Relaxed structures: KNiF3

In KNiF3, every K atom was replaced by Na, Rb or Cs. Each began in the structure of KNiF3, and the atoms and the lattice relaxed within its symmetry.

NaNiF3 (Pm-3m), spin-polarized, unstable to distortion according to a learned potential, relaxed in r2SCAN (VASP):
{"group": "Pm-3m", "cell": {"a": 3.921}, "sites": [["F", "3c", 0, 0.5, 0.5], ["Na", "1a", 0, 0, 0], ["Ni", "1b", 0.5, 0.5, 0.5]]}

NaNiF3 (Pm-3m), spin-polarized, unstable to distortion according to a learned potential, relaxed in PBEsol (GPAW):
{"group": "Pm-3m", "cell": {"a": 3.913}, "sites": [["F", "3c", 0, 0.5, 0.5], ["Na", "1a", 0, 0, 0], ["Ni", "1b", 0.5, 0.5, 0.5]]}

CsNiF3 (Pm-3m), spin-polarized, relaxed in PBEsol (GPAW):
{"group": "Pm-3m", "cell": {"a": 4.144}, "sites": [["Cs", "1a", 0, 0, 0], ["F", "3c", 0, 0.5, 0.5], ["Ni", "1b", 0.5, 0.5, 0.5]]}

RbNiF3 (Pm-3m), held on the lattice of KNiF3, spin-polarized, relaxed in r2SCAN (VASP):
{"group": "Pm-3m", "cell": {"a": 3.994}, "sites": [["F", "3c", 0, 0.5, 0.5], ["Ni", "1b", 0.5, 0.5, 0.5], ["Rb", "1a", 0, 0, 0]]}

RbNiF3 (Pm-3m), held on the lattice of KNiF3, spin-polarized, relaxed in PBEsol (GPAW):
{"group": "Pm-3m", "cell": {"a": 3.979}, "sites": [["F", "3c", 0, 0.5, 0.5], ["Ni", "1b", 0.5, 0.5, 0.5], ["Rb", "1a", 0, 0, 0]]}
